Relaxed structures: KLiMn3O6

In KLiMn3O6 at 12 GPa, every O atom was replaced by S or Se. Each began in the structure of KLiMn3O6, and the atoms and the lattice relaxed at 12 GPa within its symmetry.

KLiMn3S6 (C2), at 12 GPa, spin-polarized, relaxed in PBEsol (VASP) (doubtful):
{"group": "C2", "cell": {"a": 5.175, "b": 9.691, "c": 6.805, "beta": 111.74}, "sites": [["K", "2b", 0, 0.3361, 0.5], ["Li", "2b", 0, 0.6474, 0.5], ["Mn", "2a", 0, 0.2033, 0], ["Mn", "2a", 0, 0.4646, 0], ["Mn", "2a", 0, 0.8389, 0], ["S", "4c", 0.1995, 0.8349, 0.7636], ["S", "4c", 0.2373, 0.6497, 0.1887], ["S", "4c", 0.2389, 0.0204, 0.1825]]}

KLiMn3Se6 (C2), at 12 GPa, spin-polarized, relaxed in PBEsol (VASP):
{"group": "C2", "cell": {"a": 5.628, "b": 10.123, "c": 6.861, "beta": 109.97}, "sites": [["K", "2b", 0, 0.3348, 0.5], ["Li", "2b", 0, 0.6484, 0.5], ["Mn", "2a", 0, 0.2018, 0], ["Mn", "2a", 0, 0.4671, 0], ["Mn", "2a", 0, 0.8358, 0], ["Se", "4c", 0.2072, 0.8345, 0.7587], ["Se", "4c", 0.2293, 0.0191, 0.1938], ["Se", "4c", 0.2311, 0.6524, 0.1959]]}
